Relaxed structures: ScSbSeTe2

A uniaxial stress strained a sheet of ScSbSeTe2 along a shortest lattice vector. Positive strain is tensile. The atoms and the rest of the lattice relaxed, so that the only stress is the imposed one.

A sheet of ScSbSeTe2, -1% uniaxial strain along a shortest lattice vector, relaxed in PBE (VASP):
5
Lattice="4.0974 0 0 -2.0487 3.593 0 0 0 19.838" pbc="T T F"
Te 2.049 1.212 6.337
Sb 0 0.008 8.101
Se 0 2.388 10.037
Sc 2.049 1.196 11.686
Te 2.049 3.579 13.257

A sheet of ScSbSeTe2, -0.5% uniaxial strain along a shortest lattice vector, relaxed in PBE (VASP):
5
Lattice="4.1181 0 0 -2.059 3.5886 0 0 0 19.838" pbc="T T F"
Te 2.059 1.203 6.344
Sb 0 0.004 8.104
Se 0 2.389 10.037
Sc 2.059 1.195 11.684
Te 2.059 3.582 13.251

A sheet of ScSbSeTe2, +0.5% uniaxial strain along a shortest lattice vector, relaxed in PBE (VASP):
5
Lattice="4.1595 0 0 -2.0797 3.5799 0 0 0 19.838" pbc="T T F"
Te 2.08 1.186 6.356
Sb 2.08 3.576 8.109
Se 0 2.39 10.037
Sc 2.08 1.194 11.679
Te 0 0.007 13.237

A sheet of ScSbSeTe2, +1% uniaxial strain along a shortest lattice vector, relaxed in PBE (VASP):
5
Lattice="4.1802 0 0 -2.0901 3.5756 0 0 0 19.838" pbc="T T F"
Te 2.09 1.177 6.363
Sb 2.09 3.568 8.112
Se 0 2.39 10.038
Sc 2.09 1.194 11.677
Te 0 0.014 13.23

A sheet of ScSbSeTe2, +1% uniaxial strain along a shortest lattice vector, other dimensions held, relaxed in PBE (VASP):
5
Lattice="4.1802 0 0 -2.0901 3.5843 0 0 0 19.838" pbc="T T F"
Te 2.09 1.183 6.367
Sb 2.09 3.578 8.114
Se 0 2.395 10.038
Sc 2.09 1.196 11.675
Te 0 0.011 13.226
